Relaxed structures: BaCaGe

Films of BaCaGe with (100) faces were cut to different thicknesses. Each has the bulk's composition, and bare surfaces. The in-plane lattice was held at the bulk's, and all atoms relaxed.

BaCaGe (Pnma), relaxed in WC (SIESTA):
{"group": "Pnma", "cell": {"a": 8.479, "b": 5.026, "c": 9.135}, "sites": [["Ba", "4c", 0.0266, 0.25, 0.8231], ["Ca", "4c", 0.1425, 0.25, 0.4265], ["Ge", "4c", 0.2204, 0.75, 0.6092]]}

The (100) surface of BaCaGe (Pnma), 4.2 Å film, relaxed in r2SCAN (our DFT code):
6
Lattice="5.093 0 0 0 9.1302 0 0 0 16.7052" pbc="T T F"
Ba 3.82 0.278 6.816
Ca 3.82 4.037 7.327
Ge 1.273 2.378 7.762
Ge 3.82 6.752 8.943
Ca 1.273 5.093 9.378
Ba 1.273 8.852 9.889

The (100) surface of BaCaGe (Pnma), 4.2 Å film, relaxed in PBEsol (our DFT code):
6
Lattice="5.0238 0 0 0 9.0326 0 0 0 16.7052" pbc="T T F"
Ba 3.768 0.29 6.841
Ca 3.768 4.023 7.301
Ge 1.256 2.348 7.783
Ge 3.768 6.685 8.922
Ca 1.256 5.009 9.405
Ba 1.256 8.742 9.864

The (100) surface of BaCaGe (Pnma), 4.2 Å film, relaxed in WC (SIESTA):
6
Lattice="5.0249 0 0 0 9.1396 0 0 0 16.7052" pbc="T T F"
Ba 3.769 0.31 6.843
Ca 3.769 4.027 7.347
Ge 1.256 2.36 7.795
Ge 3.769 6.779 8.91
Ca 1.256 5.113 9.358
Ba 1.256 8.83 9.862

The (100) surface of BaCaGe (Pnma), 8.5 Å film, relaxed in r2SCAN (our DFT code):
12
Lattice="5.093 0 0 0 9.1302 0 0 0 20.9476" pbc="T T F"
Ge 1.273 3.764 6.769
Ca 3.82 5.138 6.755
Ba 3.82 1.731 7.648
Ba 1.273 7.298 8.768
Ca 1.273 3.877 9.66
Ge 3.82 5.582 10.188
Ge 1.273 1.017 10.759
Ca 3.82 8.442 11.288
Ba 3.82 2.733 12.18
Ba 1.273 6.296 13.3
Ca 1.273 0.573 14.193
Ge 3.82 8.329 14.179

The (100) surface of BaCaGe (Pnma), 8.5 Å film, relaxed in PBEsol (our DFT code):
12
Lattice="5.0238 0 0 0 9.0326 0 0 0 20.9476" pbc="T T F"
Ge 1.256 3.701 6.837
Ca 3.768 5.088 6.818
Ba 3.768 1.721 7.781
Ba 1.256 7.229 8.744
Ca 1.256 3.842 9.708
Ge 3.768 5.516 10.177
Ge 1.256 1 10.77
Ca 3.768 8.359 11.24
Ba 3.768 2.713 12.203
Ba 1.256 6.237 13.167
Ca 1.256 0.572 14.129
Ge 3.768 8.218 14.11

The (100) surface of BaCaGe (Pnma), 8.5 Å film, relaxed in WC (SIESTA):
12
Lattice="5.0249 0 0 0 9.1396 0 0 0 20.9476" pbc="T T F"
Ge 1.256 3.671 6.778
Ca 3.769 5.069 6.905
Ba 3.769 1.692 7.822
Ba 1.256 7.378 8.774
Ca 1.256 3.947 9.643
Ge 3.769 5.663 10.192
Ge 1.256 1.093 10.755
Ca 3.769 8.516 11.304
Ba 3.769 2.808 12.173
Ba 1.256 6.262 13.126
Ca 1.256 0.499 14.043
Ge 3.769 8.241 14.17

The (100) surface of BaCaGe (Pnma), 12.7 Å film, relaxed in r2SCAN (our DFT code):
18
Lattice="5.093 0 0 0 9.1302 0 0 0 25.1901" pbc="T T F"
Ge 1.273 3.429 6.722
Ca 3.82 4.839 6.782
Ba 3.82 1.399 7.615
Ba 1.273 7.155 8.741
Ca 1.273 3.635 9.588
Ge 3.82 5.544 10.173
Ge 1.273 0.82 10.712
Ca 3.82 8.476 11.347
Ba 3.82 2.907 12.333
Ba 1.273 6.223 12.857
Ca 1.273 0.654 13.843
Ge 3.82 8.31 14.478
Ge 1.273 3.586 15.018
Ca 3.82 5.496 15.602
Ba 3.82 1.975 16.449
Ba 1.273 7.731 17.576
Ca 1.273 4.291 18.408
Ge 3.82 5.701 18.469

The (100) surface of BaCaGe (Pnma), 12.7 Å film, relaxed in PBEsol (our DFT code):
18
Lattice="5.0238 0 0 0 9.0326 0 0 0 25.1901" pbc="T T F"
Ge 1.256 3.364 6.807
Ca 3.768 4.802 6.885
Ba 3.768 1.388 7.766
Ba 1.256 7.112 8.773
Ca 1.256 3.631 9.649
Ge 3.768 5.498 10.199
Ge 1.256 0.828 10.725
Ca 3.768 8.381 11.368
Ba 3.768 2.886 12.345
Ba 1.256 6.147 12.845
Ca 1.256 0.651 13.822
Ge 3.768 8.205 14.465
Ge 1.256 3.535 14.991
Ca 3.768 5.402 15.541
Ba 3.768 1.921 16.417
Ba 1.256 7.645 17.425
Ca 1.256 4.231 18.305
Ge 3.768 5.668 18.383

The (100) surface of BaCaGe (Pnma), 12.7 Å film, relaxed in WC (SIESTA):
18
Lattice="5.0249 0 0 0 9.1396 0 0 0 25.1901" pbc="T T F"
Ge 1.256 3.356 6.797
Ca 3.769 4.773 6.969
Ba 3.769 1.366 7.845
Ba 1.256 7.19 8.769
Ca 1.256 3.686 9.645
Ge 3.769 5.591 10.223
Ge 1.256 0.832 10.693
Ca 3.769 8.492 11.383
Ba 3.769 2.918 12.352
Ba 1.256 6.222 12.839
Ca 1.256 0.647 13.807
Ge 3.769 8.307 14.497
Ge 1.256 3.548 14.967
Ca 3.769 5.453 15.546
Ba 3.769 1.95 16.421
Ba 1.256 7.774 17.346
Ca 1.256 4.366 18.221
Ge 3.769 5.784 18.393

The (100) surface of BaCaGe (Pnma), 17.0 Å film, relaxed in r2SCAN (our DFT code):
24
Lattice="5.093 0 0 0 9.1302 0 0 0 29.4326" pbc="T T F"
Ge 1.273 3.513 6.681
Ca 3.82 4.934 6.761
Ba 3.82 1.508 7.597
Ba 1.273 7.288 8.708
Ca 1.273 3.761 9.548
Ge 3.82 5.68 10.109
Ge 1.273 0.953 10.703
Ca 3.82 8.601 11.325
Ba 3.82 3.094 12.32
Ba 1.273 6.351 12.835
Ca 1.273 0.817 13.783
Ge 3.82 8.282 14.469
Ge 1.273 3.717 14.964
Ca 3.82 5.383 15.65
Ba 3.82 1.786 16.597
Ba 1.273 7.659 17.113
Ca 1.273 4.036 18.108
Ge 3.82 5.518 18.73
Ge 1.273 1.114 19.324
Ca 3.82 8.326 19.885
Ba 3.82 2.723 20.724
Ba 1.273 6.073 21.835
Ca 1.273 0.368 22.671
Ge 3.82 8.079 22.751

The (100) surface of BaCaGe (Pnma), 17.0 Å film, relaxed in PBEsol (our DFT code):
24
Lattice="5.0238 0 0 0 9.0326 0 0 0 29.4326" pbc="T T F"
Ge 1.256 3.467 6.8
Ca 3.768 4.908 6.883
Ba 3.768 1.501 7.774
Ba 1.256 7.228 8.772
Ca 1.256 3.747 9.643
Ge 3.768 5.617 10.171
Ge 1.256 0.95 10.737
Ca 3.768 8.495 11.369
Ba 3.768 3.065 12.362
Ba 1.256 6.261 12.867
Ca 1.256 0.794 13.79
Ge 3.768 8.164 14.472
Ge 1.256 3.647 14.96
Ca 3.768 5.31 15.643
Ba 3.768 1.744 16.566
Ba 1.256 7.581 17.07
Ca 1.256 3.979 18.064
Ge 3.768 5.466 18.696
Ge 1.256 1.1 19.262
Ca 3.768 8.263 19.79
Ba 3.768 2.712 20.66
Ba 1.256 6.018 21.659
Ca 1.256 0.392 22.549
Ge 3.768 7.983 22.633

The (100) surface of BaCaGe (Pnma), 17.0 Å film, relaxed in WC (SIESTA):
24
Lattice="5.0249 0 0 0 9.1396 0 0 0 29.4326" pbc="T T F"
Ge 1.256 3.456 6.796
Ca 3.769 4.881 6.964
Ba 3.769 1.489 7.867
Ba 1.256 7.327 8.763
Ca 1.256 3.821 9.64
Ge 3.769 5.732 10.189
Ge 1.256 0.971 10.726
Ca 3.769 8.621 11.392
Ba 3.769 3.102 12.369
Ba 1.256 6.362 12.849
Ca 1.256 0.801 13.805
Ge 3.769 8.274 14.51
Ge 1.256 3.704 14.923
Ca 3.769 5.371 15.627
Ba 3.769 1.792 16.583
Ba 1.256 7.672 17.064
Ca 1.256 4.051 18.04
Ge 3.769 5.541 18.707
Ge 1.256 1.162 19.244
Ca 3.769 8.391 19.793
Ba 3.769 2.757 20.669
Ba 1.256 6.058 21.566
Ca 1.256 0.312 22.469
Ge 3.769 8.026 22.636
